Relaxed structures: Ta2Ga3

Films of Ta2Ga3 with (100) faces were cut to different thicknesses. Each has the bulk's composition, and bare surfaces. Indices refer to the conventional cell of the ordered crystal (P4/m). On the cubic axes of the simpler crystal in which Ga and Ta aren't told apart, (100) is of the type {310}. The in-plane lattice was held at the bulk's, and all atoms relaxed.

The (100) surface of Ta2Ga3 (P4/m), 9.5 Å film, relaxed in PBEsol:
15
Lattice="6.309 0 0 0 3.9821 0 0 0 21.7966" pbc="T T F"
Ta 5.643 1.991 6.877
Ga 1.117 0 7.06
Ga 3.01 1.991 7.326
Ga 5.024 0 8.402
Ta 0.75 1.991 9.128
Ga 2.5 0 9.678
Ta 4.305 1.991 10.058
Ga 0 0 10.898
Ta 2.004 1.991 11.739
Ga 3.809 0 12.119
Ta 5.559 1.991 12.669
Ga 1.285 0 13.394
Ga 3.299 1.991 14.471
Ga 5.192 0 14.737
Ta 0.666 1.991 14.92

The (100) surface of Ta2Ga3 (P4/m), 15.8 Å film, relaxed in PBEsol:
25
Lattice="6.309 0 0 0 3.9821 0 0 0 28.103" pbc="T T F"
Ta 5.622 1.991 6.855
Ga 1.092 0 7.015
Ga 2.995 1.991 7.363
Ga 5.014 0 8.402
Ta 0.737 1.991 9.087
Ga 2.478 0 9.682
Ta 4.314 1.991 10.086
Ga 6.259 0 10.911
Ta 1.909 1.991 11.762
Ga 3.766 0 12.032
Ta 5.47 1.991 12.79
Ga 1.127 0 13.417
Ga 3.155 1.991 14.051
Ga 5.182 0 14.686
Ta 0.839 1.991 15.313
Ga 2.544 0 16.071
Ta 4.4 1.991 16.341
Ga 0.05 0 17.192
Ta 1.995 1.991 18.017
Ga 3.831 0 18.421
Ta 5.572 1.991 19.015
Ga 1.295 0 19.701
Ga 3.314 1.991 20.74
Ga 5.217 0 21.088
Ta 0.688 1.991 21.248

The (100) surface of Ta2Ga3 (P4/m), 22.1 Å film, relaxed in PBEsol:
35
Lattice="6.309 0 0 0 3.9821 0 0 0 34.4094" pbc="T T F"
Ta 5.589 1.991 6.873
Ga 1.062 0 7.034
Ga 2.959 1.991 7.354
Ga 4.984 0 8.414
Ta 0.708 1.991 9.11
Ga 2.452 0 9.683
Ta 4.282 1.991 10.09
Ga 6.242 0 10.915
Ta 1.903 1.991 11.77
Ga 3.755 0 12.037
Ta 5.466 1.991 12.776
Ga 1.115 0 13.415
Ga 3.158 1.991 14.059
Ga 5.163 0 14.689
Ta 0.831 1.991 15.296
Ga 2.508 0 16.076
Ta 4.396 1.991 16.369
Ga 0 0 17.205
Ta 1.913 1.991 18.041
Ga 3.801 0 18.334
Ta 5.478 1.991 19.114
Ga 1.146 0 19.72
Ga 3.151 1.991 20.35
Ga 5.194 0 20.994
Ta 0.843 1.991 21.633
Ga 2.554 0 22.373
Ta 4.406 1.991 22.639
Ga 0.068 0 23.494
Ta 2.027 1.991 24.32
Ga 3.857 0 24.726
Ta 5.601 1.991 25.3
Ga 1.325 0 25.995
Ga 3.35 1.991 27.056
Ga 5.247 0 27.376
Ta 0.721 1.991 27.537
